Relaxed structures: WPBr

Sheets with different numbers of (0001) layers were taken from layered WPBr, stacked as in the bulk. Indices refer to the conventional cell of the ordered crystal (R3m). Each sheet stands free in vacuum, and its atoms and in-plane lattice relaxed.

A sheet of WPBr (R3m), 1 layer, relaxed in PBE+D3(BJ) (VASP):
3
Lattice="3.219 0 0 -1.6095 2.7877 0 0 0 16.4249" pbc="T T F"
Br 0 1.858 6.484
W 1.609 0.929 8.344
P 0 1.858 9.949

A sheet of WPBr (R3m), 2 layers, relaxed in PBE+D3(BJ) (VASP):
6
Lattice="3.226 0 0 -1.613 2.7938 0 0 0 22.5878" pbc="T T F"
Br 0 1.863 6.445
W 1.613 0.931 8.33
P 0 1.863 9.897
Br 0 0 12.697
W 0 1.863 14.554
P 0 0 16.12

A sheet of WPBr (R3m), 3 layers, relaxed in PBE+D3(BJ) (VASP):
9
Lattice="3.2236 0 0 -1.6118 2.7918 0 0 0 28.7506" pbc="T T F"
Br 0 1.861 6.453
W 1.612 0.931 8.347
P 0 1.861 9.91
Br 0 0 12.671
W 0 1.861 14.526
P 0 0 16.09
Br 1.612 0.931 18.839
W 0 0 20.7
P 1.612 0.931 22.261

A sheet of WPBr (R3m), 5 layers, relaxed in PBE+D3(BJ) (VASP):
15
Lattice="3.2198 0 0 -1.6099 2.7885 0 0 0 41.0763" pbc="T T F"
Br 0 1.859 6.471
W 1.61 0.929 8.369
P 0 1.859 9.932
Br 0 0 12.681
W 0 1.859 14.542
P 0 0 16.105
Br 1.61 0.929 18.826
W 0 0 20.682
P 1.61 0.929 22.246
Br 0 1.859 24.975
W 1.61 0.929 26.829
P 0 1.859 28.395
Br 0 0 31.142
W 0 1.859 33.005
P 0 0 34.569
